Relaxed structures: FeMn2CSn

A uniaxial stress strained FeMn2CSn along [100]. Positive strain is tensile. The atoms and the rest of the lattice relaxed, so that the only stress is the imposed one.

FeMn2CSn (P4/mmm), -1.5% uniaxial strain along [100], spin-polarized, relaxed in PBE (VASP):
{"group": "Pmmm", "cell": {"a": 3.818, "b": 3.878, "c": 3.912}, "sites": [["C", "1h", 0.5, 0.5, 0.5], ["Fe", "1f", 0.5, 0.5, 0], ["Mn", "1d", 0.5, 0, 0.5], ["Mn", "1g", 0, 0.5, 0.5], ["Sn", "1a", 0, 0, 0]]}

FeMn2CSn (P4/mmm), +1.5% uniaxial strain along [100], spin-polarized, relaxed in PBE (VASP):
{"group": "Pmmm", "cell": {"a": 3.866, "b": 3.886, "c": 3.934}, "sites": [["C", "1h", 0.5, 0.5, 0.5], ["Fe", "1d", 0.5, 0, 0.5], ["Mn", "1f", 0.5, 0.5, 0], ["Mn", "1g", 0, 0.5, 0.5], ["Sn", "1a", 0, 0, 0]]}

FeMn2CSn (P4/mmm), +3% uniaxial strain along [100], spin-polarized, relaxed in PBE (VASP):
{"group": "Pmmm", "cell": {"a": 3.855, "b": 3.88, "c": 3.992}, "sites": [["C", "1h", 0.5, 0.5, 0.5], ["Fe", "1d", 0.5, 0, 0.5], ["Mn", "1f", 0.5, 0.5, 0], ["Mn", "1g", 0, 0.5, 0.5], ["Sn", "1a", 0, 0, 0]]}

FeMn2CSn (P4/mmm), +3% uniaxial strain along [100], other dimensions held, spin-polarized, relaxed in PBE (VASP):
{"group": "Pmmm", "cell": {"a": 3.876, "b": 3.896, "c": 3.992}, "sites": [["C", "1h", 0.5, 0.5, 0.5], ["Fe", "1d", 0.5, 0, 0.5], ["Mn", "1f", 0.5, 0.5, 0], ["Mn", "1g", 0, 0.5, 0.5], ["Sn", "1a", 0, 0, 0]]}
